Relaxed structures: Zr2Ti2CrN5

One point defect at a time was put into Zr2Ti2CrN5: Ti vacancy (site 1 of 2); Zr vacancy (site 2 of 2). The perfect cell has 50 atoms. Its lattice was held, and the atoms relaxed.

Zr2Ti2CrN5 (I4mm), spin-polarized, not the ground state, relaxed in PBEsol:
{"group": "I4mm", "cell": {"a": 3.092, "c": 21.576}, "sites": [["Cr", "2a", 0, 0, 0.5946], ["N", "2a", 0, 0, 0.0945], ["N", "2a", 0, 0, 0.3031], ["N", "2a", 0, 0, 0.5017], ["N", "2a", 0, 0, 0.6951], ["N", "2a", 0, 0, 0.906], ["Ti", "2a", 0, 0, 0.0018], ["Ti", "2a", 0, 0, 0.4058], ["Zr", "2a", 0, 0, 0.1926], ["Zr", "2a", 0, 0, 0.8048]]}

Zr2Ti2CrN5 (I4mm), spin-polarized, not the ground state, relaxed in r2SCAN+rVV10:
{"group": "I4mm", "cell": {"a": 3.114, "c": 21.727}, "sites": [["Cr", "2a", 0, 0, 0.5946], ["N", "2a", 0, 0, 0.0947], ["N", "2a", 0, 0, 0.3028], ["N", "2a", 0, 0, 0.5014], ["N", "2a", 0, 0, 0.6951], ["N", "2a", 0, 0, 0.9061], ["Ti", "2a", 0, 0, 0.001], ["Ti", "2a", 0, 0, 0.4055], ["Zr", "2a", 0, 0, 0.1933], ["Zr", "2a", 0, 0, 0.8056]]}

A neutral Ti vacancy (site 1 of 2) in Zr2Ti2CrN5 (I4mm), 50-atom cell, spin-polarized, not the ground state, relaxed in r2SCAN:
{"group": "I4", "cell": {"a": 6.977, "c": 21.771}, "sites": [["Cr", "2a", 0, 0, 0.407], ["Cr", "8c", 0.0953, 0.2895, 0.9083], ["N", "2a", 0, 0, 0.0953], ["N", "2a", 0, 0, 0.307], ["N", "2a", 0, 0, 0.4989], ["N", "2a", 0, 0, 0.6945], ["N", "2a", 0, 0, 0.9018], ["N", "8c", 0.0999, 0.3001, 0.805], ["N", "8c", 0.1003, 0.3007, 0.1966], ["N", "8c", 0.1029, 0.2977, 0.5935], ["N", "8c", 0.1035, 0.3191, 0.9994], ["N", "8c", 0.1076, 0.3004, 0.4059], ["Ti", "2a", 0, 0, 0.5922], ["Ti", "8c", 0.0902, 0.2844, 0.0917], ["Ti", "8c", 0.1162, 0.3069, 0.4992], ["Zr", "2a", 0, 0, 0.1983], ["Zr", "2a", 0, 0, 0.8048], ["Zr", "8c", 0.1007, 0.3004, 0.3078], ["Zr", "8c", 0.101, 0.3001, 0.6933]]}

A neutral Ti vacancy (site 1 of 2) in Zr2Ti2CrN5 (I4mm), 50-atom cell, spin-polarized, not the ground state, relaxed in PBEsol:
{"group": "I4", "cell": {"a": 6.915, "c": 21.576}, "sites": [["Cr", "2a", 0, 0, 0.4067], ["Cr", "8c", 0.0941, 0.2863, 0.9084], ["N", "2a", 0, 0, 0.0952], ["N", "2a", 0, 0, 0.3068], ["N", "2a", 0, 0, 0.4983], ["N", "2a", 0, 0, 0.694], ["N", "2a", 0, 0, 0.9033], ["N", "8c", 0.0999, 0.3003, 0.8053], ["N", "8c", 0.1002, 0.3004, 0.1962], ["N", "8c", 0.102, 0.2982, 0.5936], ["N", "8c", 0.1023, 0.3165, 0.9987], ["N", "8c", 0.1087, 0.2975, 0.4059], ["Ti", "2a", 0, 0, 0.5922], ["Ti", "8c", 0.0919, 0.2877, 0.0918], ["Ti", "8c", 0.1192, 0.3063, 0.498], ["Zr", "2a", 0, 0, 0.1984], ["Zr", "2a", 0, 0, 0.8048], ["Zr", "8c", 0.1006, 0.3001, 0.6945], ["Zr", "8c", 0.1011, 0.3005, 0.3082]]}

A neutral Ti vacancy (site 1 of 2) in Zr2Ti2CrN5 (I4mm), 50-atom cell, spin-polarized, not the ground state, relaxed in r2SCAN+rVV10:
{"group": "I4", "cell": {"a": 6.962, "c": 21.727}, "sites": [["Cr", "2a", 0, 0, 0.4069], ["Cr", "8c", 0.0954, 0.2899, 0.9082], ["N", "2a", 0, 0, 0.0952], ["N", "2a", 0, 0, 0.307], ["N", "2a", 0, 0, 0.4989], ["N", "2a", 0, 0, 0.6945], ["N", "2a", 0, 0, 0.902], ["N", "8c", 0.0999, 0.3001, 0.8051], ["N", "8c", 0.1003, 0.3006, 0.1965], ["N", "8c", 0.1025, 0.2977, 0.5935], ["N", "8c", 0.1034, 0.3187, 0.9993], ["N", "8c", 0.107, 0.3, 0.4058], ["Ti", "2a", 0, 0, 0.5925], ["Ti", "8c", 0.0905, 0.285, 0.0919], ["Ti", "8c", 0.1164, 0.3067, 0.4991], ["Zr", "2a", 0, 0, 0.1983], ["Zr", "2a", 0, 0, 0.8047], ["Zr", "8c", 0.1007, 0.3004, 0.3075], ["Zr", "8c", 0.101, 0.3001, 0.6936]]}

A neutral Zr vacancy (site 2 of 2) in Zr2Ti2CrN5 (I4mm), 50-atom cell, spin-polarized, not the ground state, relaxed in r2SCAN:
{"group": "I4", "cell": {"a": 6.977, "c": 21.771}, "sites": [["Cr", "2a", 0, 0, 0.2076], ["Cr", "8c", 0.1005, 0.302, 0.7043], ["N", "2a", 0, 0, 0.1108], ["N", "2a", 0, 0, 0.3006], ["N", "2a", 0, 0, 0.4963], ["N", "2a", 0, 0, 0.7035], ["N", "2a", 0, 0, 0.8936], ["N", "8c", 0.099, 0.2984, 0.7987], ["N", "8c", 0.0997, 0.2997, 0.6038], ["N", "8c", 0.1, 0.301, 0.2053], ["N", "8c", 0.1014, 0.2975, 0.3944], ["N", "8c", 0.1015, 0.3118, 0.9976], ["Ti", "2a", 0, 0, 0.3936], ["Ti", "2a", 0, 0, 0.7953], ["Ti", "8c", 0.09, 0.2853, 0.8971], ["Ti", "8c", 0.1196, 0.3059, 0.3004], ["Zr", "2a", 0, 0, 0.6044], ["Zr", "8c", 0.0972, 0.2961, 0.1044], ["Zr", "8c", 0.1189, 0.3045, 0.4938]]}

A neutral Zr vacancy (site 2 of 2) in Zr2Ti2CrN5 (I4mm), 50-atom cell, spin-polarized, not the ground state, relaxed in PBEsol:
{"group": "I4", "cell": {"a": 6.915, "c": 21.576}, "sites": [["Cr", "2a", 0, 0, 0.2069], ["Cr", "8c", 0.1012, 0.3009, 0.7048], ["N", "2a", 0, 0, 0.1106], ["N", "2a", 0, 0, 0.2995], ["N", "2a", 0, 0, 0.4965], ["N", "2a", 0, 0, 0.7039], ["N", "2a", 0, 0, 0.8937], ["N", "8c", 0.0994, 0.2993, 0.7986], ["N", "8c", 0.0996, 0.3007, 0.2052], ["N", "8c", 0.0998, 0.2998, 0.604], ["N", "8c", 0.1011, 0.3098, 0.9968], ["N", "8c", 0.1015, 0.2984, 0.3946], ["Ti", "2a", 0, 0, 0.3951], ["Ti", "2a", 0, 0, 0.7954], ["Ti", "8c", 0.0909, 0.2872, 0.8962], ["Ti", "8c", 0.1037, 0.3005, 0.2989], ["Zr", "2a", 0, 0, 0.6055], ["Zr", "8c", 0.0975, 0.2968, 0.1051], ["Zr", "8c", 0.1164, 0.3039, 0.4949]]}

A neutral Zr vacancy (site 2 of 2) in Zr2Ti2CrN5 (I4mm), 50-atom cell, spin-polarized, not the ground state, relaxed in r2SCAN+rVV10:
{"group": "I4", "cell": {"a": 6.962, "c": 21.727}, "sites": [["Cr", "2a", 0, 0, 0.2073], ["Cr", "8c", 0.1006, 0.3018, 0.7043], ["N", "2a", 0, 0, 0.1106], ["N", "2a", 0, 0, 0.3004], ["N", "2a", 0, 0, 0.4963], ["N", "2a", 0, 0, 0.7036], ["N", "2a", 0, 0, 0.8936], ["N", "8c", 0.0993, 0.2988, 0.7987], ["N", "8c", 0.0996, 0.2997, 0.6038], ["N", "8c", 0.0999, 0.3008, 0.2052], ["N", "8c", 0.1008, 0.2977, 0.3945], ["N", "8c", 0.1014, 0.3111, 0.9976], ["Ti", "2a", 0, 0, 0.3942], ["Ti", "2a", 0, 0, 0.7955], ["Ti", "8c", 0.0905, 0.2859, 0.8971], ["Ti", "8c", 0.1163, 0.305, 0.3003], ["Zr", "2a", 0, 0, 0.6044], ["Zr", "8c", 0.0972, 0.2962, 0.1041], ["Zr", "8c", 0.1185, 0.3044, 0.494]]}
